Computed properties of PbZnS2 (R-3m)

The starting structure is that of InTe (Fm-3m), with Te replaced by S and In replaced by equal parts of Zn and Pb in one ordered arrangement.

Quantum ESPRESSO relaxed the cell in PBE, with GBRV 1.5 ultrasoft PBE pseudopotentials, cutoffs of 45 Ry for the orbitals and 360 Ry for the density, and Gaussian smearing of 0.02 eV. That geometry also served for the hybrid HSE06 (VASP). A copy was also relaxed with the machine-learned potential PET-OMat-S and LAK (VASP).

Computing times, on virtual CPUs of a shared server
Method | k-points | One run
PBE (Quantum ESPRESSO) | 9×9×9 | 2.9 min on 1 CPU
LAK (VASP) | 9×9×9 | not given
HSE06 (VASP) | 5×5×5 | not given
PET-OMat-S | n/a | under 1 s on 1 CPU
One run is the wall time to compute the 4-atom cell from scratch, at fixed geometry with those k-points, plus any analysis of its bands, orbitals and charges, which differs between methods.

A machine-learned potential finds that this structure, once disturbed, distorts and gains at least 127 meV per atom. The HSE06 k-mesh misses a band edge, which was reached by a step of 0.54 eV along the PBE bands. Spin-orbit coupling is left out of the properties listed below, though the crystal holds Pb. The formation energy's elemental references include the S8 molecule.

The crystal is trigonal (R-3m). Its primitive cell in extended XYZ format, in Å:
4
Lattice="-3.8926 0 0 1.9463 -3.3711 0 1.9463 1.1237 6.5186" pbc="T T T"
S 0 -2.247 1.92
S 0 0 4.598
Zn 1.946 -1.124 3.259
Pb 0 0 0

Zn has 6 S at 2.62 Å; Pb has 6 S at 2.96 Å.

Property | Method and value
Band gap (eV) | PBE gives 0.21, HSE06 gives 0.77, LAK gives 0.89
Formation energy (eV/atom) | PBE gives −0.473, PET-OMat-S gives −0.471, LAK gives −0.680
Volume per atom (Å³) | PBE gives 21.38, PET-OMat-S gives 21.42, LAK gives 22.00
Bulk modulus (GPa) | PBE gives 67, PET-OMat-S gives 63
Harmonic-mean electron mass (m_e) | LAK gives 0.242
Harmonic-mean hole mass (m_e) | LAK gives 0.41

At 0 K, PBE finds it unstable, with imaginary vibration at the zone centre (down to 53i cm⁻¹).